Computed properties of Sc3H2FBr3I3 (Cm)

Sc3H2FBr3I3 was modelled from YHBrI (R3m) by replacing Y by Sc, then replacing 33.3% of the H by F in an ordered pattern.

Structure relaxed by r2SCAN+D3(BJ) in our DFT code. Relaxed separately: the hybrid HSE06+D3(BJ) (our DFT code) and rVV10 (our DFT code).

Computing times, on virtual CPUs of a shared AMD EPYC server
Method | k-points | One run
r2SCAN+D3(BJ) (our DFT code) | 5×5×4 | 2.1 min on 1 CPU
r2SCAN+D3(BJ) (VASP) | 5×5×4 | not given
rVV10 (our DFT code) | 5×5×4 | 69 s on 1 CPU
LAK (VASP) | 5×5×4 | not given
B3LYP (our DFT code) | 3×3×2 | 1.8 min on 1 CPU
HSE06+D3(BJ) (our DFT code) | 3×3×2 | 98 s on 1 CPU
One run is the wall time to compute the 12-atom cell from scratch, at fixed geometry with those k-points, plus any analysis of its bands, orbitals and charges, which differs between methods. Semilocal runs correct the energies, forces and stresses of HSE06+D3(BJ) (our DFT code) for a coarse k-mesh, and a single run's time leaves them out.

Spin-orbit coupling is left out of the properties listed below, though the crystal holds I. The formation energy's elemental references include the Br2 molecule and the I2 molecule. HSE06+D3(BJ) (our DFT code): In tests on layered crystals, this functional made a layer's own lattice about 1% too small, and put the layers about 3% too close. The HSE06+D3(BJ) k-mesh is coarse, which can put its gap about 0.05 eV off.

Monoclinic, Cm (No. 8), with a = 6.487 Å, b = 11.235 Å, c = 7.597 Å, β = 106.5°
F 2a (0.665, 0, 0.995)
H 4b (0.169, 0.1667, 0.007)
Br 4b (0.411, 0.1732, 0.751), 2a (0.930, 0, 0.751)
Sc 4b (0.337, 0.3300, 0.000), 2a (0.327, 0, 0.000)
I 4b (0.092, 0.3307, 0.284), 2a (0.100, 0, 0.284)

At 0 K, r2SCAN+D3(BJ) finds no imaginary vibration at the zone centre.

Property | Method and value
Band gap (eV) | r2SCAN+D3(BJ) gives 2.56, HSE06+D3(BJ) gives 3.20, rVV10 gives 2.12
Formation energy (eV/atom) | r2SCAN+D3(BJ) gives −1.855, HSE06+D3(BJ) gives −1.890, rVV10 gives −1.740
Volume per atom (Å³) | r2SCAN+D3(BJ) gives 22.12, HSE06+D3(BJ) gives 21.01, rVV10 gives 22.49
Bulk modulus (GPa) | HSE06+D3(BJ) gives 37, rVV10 gives 33

In r2SCAN+D3(BJ) the gap is indirect; the valence edge is mainly I p; the conduction edge is mainly Sc d. VdW-DF2 in the program VASP disagrees on the volume per atom, giving 24.30 Å³.